Relaxed structures: PNO

In PNO, every O atom was replaced by S or Se. Each began in the structure of PNO, and the atoms and the lattice relaxed within its symmetry.

PNS (I212121), relaxed in r2SCAN (our DFT code):
{"group": "I2_12_12_1", "cell": {"a": 4.792, "b": 5.446, "c": 7.944}, "sites": [["N", "4b", 0.25, 0.1247, 0], ["P", "4c", 0, 0.25, 0.1005], ["S", "4a", 0.2221, 0.5, 0.25]]}

PNS (I212121), relaxed in PBEsol (VASP):
{"group": "I2_12_12_1", "cell": {"a": 4.776, "b": 5.4, "c": 7.91}, "sites": [["N", "4b", 0.25, 0.1192, 0], ["P", "4c", 0, 0.25, 0.1011], ["S", "4a", 0.2274, 0.5, 0.25]]}

PNS (I212121), relaxed in LDA (our DFT code):
{"group": "I2_12_12_1", "cell": {"a": 4.709, "b": 5.277, "c": 7.909}, "sites": [["N", "4b", 0.25, 0.1155, 0], ["P", "4c", 0, 0.25, 0.1014], ["S", "4a", 0.2345, 0.5, 0.25]]}

PNSe (I212121), relaxed in PBEsol (VASP):
{"group": "I2_12_12_1", "cell": {"a": 4.794, "b": 5.835, "c": 8.275}, "sites": [["N", "4b", 0.25, 0.1304, 0], ["P", "4c", 0, 0.25, 0.0983], ["Se", "4a", 0.2462, 0.5, 0.25]]}

PNSe (I212121), relaxed in LDA (our DFT code):
{"group": "I2_12_12_1", "cell": {"a": 4.727, "b": 5.696, "c": 8.254}, "sites": [["N", "4b", 0.25, 0.127, 0], ["P", "4c", 0, 0.25, 0.0988], ["Se", "4a", 0.2472, 0.5, 0.75]]}
